Relaxed structures: InAlGe

Hydrostatic pressure was applied to InAlGe. The atoms and the lattice relaxed at each pressure.

InAlGe (P63/mmc), unstable to distortion according to a learned potential, relaxed in PBEsol (VASP):
{"group": "P6_3/mmc", "cell": {"a": 4.346, "c": 8.085}, "sites": [["Al", "2c", "1/3", "2/3", 0.25], ["Ge", "2d", "1/3", "2/3", 0.75], ["In", "2a", 0, 0, 0]]}

InAlGe (P63/mmc), unstable to distortion according to a learned potential, relaxed in PBE (our DFT code) (doubtful: it relaxed to a cell whose proportions differ from the given one's by over 8%):
{"group": "P6_3/mmc", "cell": {"a": 4.336, "c": 8.85}, "sites": [["Al", "2c", "1/3", "2/3", 0.25], ["Ge", "2d", "1/3", "2/3", 0.75], ["In", "2a", 0, 0, 0]]}

InAlGe (P63/mmc), at 2 GPa, relaxed in PBEsol (VASP):
{"group": "P6_3/mmc", "cell": {"a": 4.345, "c": 7.723}, "sites": [["Al", "2c", "1/3", "2/3", 0.25], ["Ge", "2d", "1/3", "2/3", 0.75], ["In", "2a", 0, 0, 0]]}

InAlGe (P63/mmc), at 2 GPa, relaxed in PBE (our DFT code):
{"group": "P6_3/mmc", "cell": {"a": 4.35, "c": 8.185}, "sites": [["Al", "2c", "1/3", "2/3", 0.25], ["Ge", "2d", "1/3", "2/3", 0.75], ["In", "2a", 0, 0, 0]]}

InAlGe (P63/mmc), at 4 GPa, relaxed in PBEsol (VASP):
{"group": "P6_3/mmc", "cell": {"a": 4.608, "c": 6.286}, "sites": [["Al", "2c", "1/3", "2/3", 0.25], ["Ge", "2d", "1/3", "2/3", 0.75], ["In", "2a", 0, 0, 0]]}

InAlGe (P63/mmc), at 4 GPa, relaxed in PBE (our DFT code):
{"group": "P6_3/mmc", "cell": {"a": 4.653, "c": 6.437}, "sites": [["Al", "2c", "1/3", "2/3", 0.25], ["Ge", "2d", "1/3", "2/3", 0.75], ["In", "2a", 0, 0, 0]]}

InAlGe (P63/mmc), at 6 GPa, relaxed in PBEsol (VASP):
{"group": "P6_3/mmc", "cell": {"a": 4.583, "c": 6.202}, "sites": [["Al", "2c", "1/3", "2/3", 0.25], ["Ge", "2d", "1/3", "2/3", 0.75], ["In", "2a", 0, 0, 0]]}

InAlGe (P63/mmc), at 6 GPa, relaxed in PBE (our DFT code):
{"group": "P6_3/mmc", "cell": {"a": 4.627, "c": 6.328}, "sites": [["Al", "2c", "1/3", "2/3", 0.25], ["Ge", "2d", "1/3", "2/3", 0.75], ["In", "2a", 0, 0, 0]]}

InAlGe (P63/mmc), at 8 GPa, relaxed in PBEsol (VASP):
{"group": "P6_3/mmc", "cell": {"a": 4.677, "c": 5.799}, "sites": [["Al", "2c", "1/3", "2/3", 0.25], ["Ge", "2d", "1/3", "2/3", 0.75], ["In", "2a", 0, 0, 0]]}

InAlGe (P63/mmc), at 8 GPa, relaxed in PBE (our DFT code):
{"group": "P6_3/mmc", "cell": {"a": 4.725, "c": 5.891}, "sites": [["Al", "2c", "1/3", "2/3", 0.25], ["Ge", "2d", "1/3", "2/3", 0.75], ["In", "2a", 0, 0, 0]]}
